Relaxed structures: RbCl

The amount of Ba in strained RbCl was varied, by putting it in place of one Rb atom in cells of 32, 16 and 8 atoms. In each cell the atoms and the lattice normal to the strained plane relaxed.

RbCl (R-3m), under +1% of biaxial strain in the (111) plane, relaxed in PBEsol (ABINIT):
{"group": "R-3m", "cell": {"a": 5.713, "c": 6.586}, "sites": [["Cl", "3b", 0, 0, 0.5], ["Rb", "3a", 0, 0, 0]]}

RbCl (R-3m), under +1% of biaxial strain in the (111) plane, relaxed in r2SCAN (GPAW):
{"group": "R-3m", "cell": {"a": 5.713, "c": 6.659}, "sites": [["Cl", "3b", 0, 0, 0.5], ["Rb", "3a", 0, 0, 0]]}

RbCl (R-3m), under +1% of biaxial strain in the (111) plane, relaxed in LDA (SIESTA):
{"group": "R-3m", "cell": {"a": 5.713, "c": 6.33}, "sites": [["Cl", "3b", 0, 0, 0.5], ["Rb", "3a", 0, 0, 0]]}

Ba substituting for Rb in RbCl (R-3m), under +1% of biaxial strain in the (111) plane, 6.25% Ba, relaxed in PBE (GPAW) (doubtful):
{"group": "R-3m", "cell": {"a": 11.427, "c": 27.89}, "sites": [["Ba", "3a", 0, 0, 0], ["Cl", "6c", 0, 0, 0.1176], ["Cl", "6c", 0, 0, 0.3731], ["Cl", "18h", 0.005, 0.5025, 0.8756], ["Cl", "18h", 0.0202, 0.5101, 0.6275], ["Rb", "3b", 0, 0, 0.5], ["Rb", "6c", 0, 0, 0.2499], ["Rb", "9d", 0, 0.5, 0.5], ["Rb", "9e", 0, 0.5, 0], ["Rb", "18h", 0.0083, 0.5042, 0.2479]]}

Ba substituting for Rb in RbCl (R-3m), under +1% of biaxial strain in the (111) plane, 6.25% Ba, relaxed in LDA (SIESTA) (doubtful: it relaxed to a cell whose proportions differ from the given one's by over 8%):
{"group": "R-3m", "cell": {"a": 11.427, "c": 25.502}, "sites": [["Ba", "3a", 0, 0, 0], ["Cl", "6c", 0, 0, 0.1217], ["Cl", "6c", 0, 0, 0.3731], ["Cl", "18h", 0.0036, 0.5018, 0.8757], ["Cl", "18h", 0.023, 0.5115, 0.6262], ["Rb", "3b", 0, 0, 0.5], ["Rb", "6c", 0, 0, 0.2477], ["Rb", "9d", 0, 0.5, 0.5], ["Rb", "9e", 0, 0.5, 0], ["Rb", "18h", 0.009, 0.5045, 0.2486]]}

Ba substituting for Rb in RbCl (R-3m), under +1% of biaxial strain in the (111) plane, 12.5% Ba, spin-polarized, relaxed in PBE (GPAW) (doubtful):
{"group": "R-3m", "cell": {"a": 11.427, "c": 13.8}, "sites": [["Ba", "3a", 0, 0, 0], ["Cl", "6c", 0, 0, 0.2437], ["Cl", "18h", 0.0104, 0.5052, 0.748], ["Rb", "3b", 0, 0, 0.5], ["Rb", "9d", 0, 0.5, 0.5], ["Rb", "9e", 0, 0.5, 0]]}

Ba substituting for Rb in RbCl (R-3m), under +1% of biaxial strain in the (111) plane, 12.5% Ba, spin-polarized, relaxed in LDA (SIESTA) (doubtful: it relaxed to a cell whose proportions differ from the given one's by over 8%):
{"group": "R-3m", "cell": {"a": 11.427, "c": 12.728}, "sites": [["Ba", "3a", 0, 0, 0], ["Cl", "6c", 0, 0, 0.2476], ["Cl", "18h", 0.0185, 0.5093, 0.7493], ["Rb", "3b", 0, 0, 0.5], ["Rb", "9d", 0, 0.5, 0.5], ["Rb", "9e", 0, 0.5, 0]]}

Ba substituting for Rb in RbCl (R-3m), under +1% of biaxial strain in the (111) plane, 25% Ba, spin-polarized, relaxed in PBE (GPAW):
{"group": "R-3m", "cell": {"a": 11.427, "c": 6.797}, "sites": [["Ba", "3a", 0, 0, 0], ["Cl", "3b", 0, 0, 0.5], ["Cl", "9d", 0, 0.5, 0.5], ["Rb", "9e", 0, 0.5, 0]]}

Ba substituting for Rb in RbCl (R-3m), under +1% of biaxial strain in the (111) plane, 25% Ba, spin-polarized, relaxed in r2SCAN (GPAW):
{"group": "R-3m", "cell": {"a": 11.427, "c": 6.638}, "sites": [["Ba", "3a", 0, 0, 0], ["Cl", "3b", 0, 0, 0.5], ["Cl", "9d", 0, 0.5, 0.5], ["Rb", "9e", 0, 0.5, 0]]}

Ba substituting for Rb in RbCl (R-3m), under +1% of biaxial strain in the (111) plane, 25% Ba, spin-polarized, relaxed in LDA (SIESTA):
{"group": "R-3m", "cell": {"a": 11.427, "c": 6.298}, "sites": [["Ba", "3a", 0, 0, 0], ["Cl", "3b", 0, 0, 0.5], ["Cl", "9d", 0, 0.5, 0.5], ["Rb", "9e", 0, 0.5, 0]]}
